KInSiGeO6 (C2)

KInSiGeO6 was built from KInGe2O6 (C2/c) by replacing 50% of the Ge by Si in an ordered pattern.

How was it computed?
Structure relaxed by r2SCAN in our DFT code. Relaxed separately: the hybrid HSE06 (our DFT code) and PBEsol (our DFT code).

Computing times, on virtual CPUs of a shared AMD EPYC server
Method | k-points | One run
r2SCAN (our DFT code) | 3×3×4 | 81 s on 1 CPU
PBEsol (our DFT code) | 3×3×4 | 43 s on 1 CPU
r2SCAN+D3(BJ) (our DFT code) | 3×3×4 | 44 s on 1 CPU
DD-r2SCANH (VASP) | 2×2×2 | not given
HSE06 (our DFT code) | 3×3×3 | 67 s on 2 CPUs
One run is the wall time to compute the 20-atom cell from scratch, at fixed geometry with those k-points, plus any analysis of its bands, orbitals and charges, which differs between methods. One run of DD-r2SCANH (VASP) leaves out the run for its permittivity. Semilocal runs correct the energies, forces and stresses of HSE06 (our DFT code) for a coarse k-mesh, and a single run's time leaves them out.

The HSE06 k-mesh is coarse, which can put its gap about 0.05 eV off.

Where are the atoms?
The crystal is monoclinic, C2 (No. 5), with a = 10.164 Å, b = 9.480 Å, c = 5.521 Å, β = 104.5°. Its sites are O 4c (0.1077, 0.428, 0.381), 4c (0.3803, 0.071, 0.114), 4c (0.1552, 0.019, 0.266), 4c (0.3456, 0.491, 0.217), 4c (0.3460, 0.744, 0.021), 4c (0.3510, 0.249, 0.541); K 2b (0, 0.187, 1/2), 2a (0, 0.812, 0); Si 4c (0.2146, 0.088, 0.039); Ge 4c (0.2850, 0.414, 0.461); In 2b (0, 0.604, 1/2), 2a (0, 0.393, 0).

What does the calculation predict?
Property | r2SCAN | HSE06 | PBEsol
Band gap (eV) | 3.77 | 4.88 | 3.00
Formation energy (eV/atom) | −2.265 | −2.119 | −2.104
Volume per atom (Å³) | 12.87 | 12.95 | 12.89
Mean static permittivity | 7.4 | n/a | 8.0
Bulk modulus (GPa) | n/a | n/a | 97

In r2SCAN the gap is indirect; the valence edge is mainly O p. The hybrid DD-r2SCANH in the program VASP disagrees on the band gap, giving 6.76 eV.

What is known of its stability?
At 0 K, r2SCAN finds no imaginary vibration at the zone centre. Its r2SCAN energy of mixing from KInGe2O6 and KInSi2O6 in the C2/c structure is +4 meV/atom.